Monoclinic Ba3SrCo4O12 from first principles

The starting structure is Materials Project mp-1642439.

PBEsol: plane-wave DFT, gave the structure
MACE-MPA-0: machine-learned potential, relaxed for itself
r2SCAN: meta-GGA DFT, at the PBEsol geometry

Computing times, on virtual CPUs of a shared Intel Xeon (Granite Rapids) server
Method | k-points | One run
PBEsol | 7×6×4 | 56 s on 16 CPUs
r2SCAN | 7×6×4 | 6.8 min on 8 CPUs
MACE-MPA-0 | n/a | under 1 s on 1 CPU
One run is the wall time to compute the 20-atom cell from scratch, at fixed geometry with those k-points, plus any analysis of its bands, orbitals and charges, which differs between methods.

The density of states is a broadened average over interpolated bands, and can be 20% or more from the value at the Fermi level itself. PBEsol often misses the gap of magnetic compounds like this one. Bulk Ba3SrCo4O12 was computed with parallel spins. At its relaxed geometry under PBEsol, one antiparallel start ends within 15 meV per magnetic atom, so the true order is left open.

The crystal is monoclinic (Pm). Its primitive cell in extended XYZ format, in Å:
20
Lattice="4.7301 0.0194 0.058 -0.0228 5.5504 0.0007 0.1089 -0.0008 9.5639" pbc="T T T"
O 3.292 2.788 6.303
O 3.802 0.015 1.463
O 1.573 0.005 8.12
O 0.974 2.779 3.392
O 3.949 1.27 8.864
O 3.936 4.31 8.865
O 3.333 4.033 4.124
O 3.343 1.544 4.124
O 0.963 1.547 5.57
O 0.953 4.01 5.57
O 1.432 4.297 0.684
O 1.445 1.265 0.684
Co 0.375 0 9.537
Co 4.51 2.793 4.875
Co 2.747 0.01 9.563
Co 2.153 2.783 4.843
Sr 1.209 2.779 7.967
Ba 1.196 0.004 3.207
Ba 3.584 0.014 6.415
Ba 3.571 2.79 1.619

Property | Method and value
Formation energy (eV/atom) | PBEsol gives −1.919
Bulk modulus (GPa) | MACE-MPA-0 gives 72
Density of states within 0.4 eV of E_F (states/eV per atom) | PBEsol gives 0.44, r2SCAN gives 0.37

At 0 K, MACE-MPA-0 finds no imaginary vibration in a supercell of 80 atoms.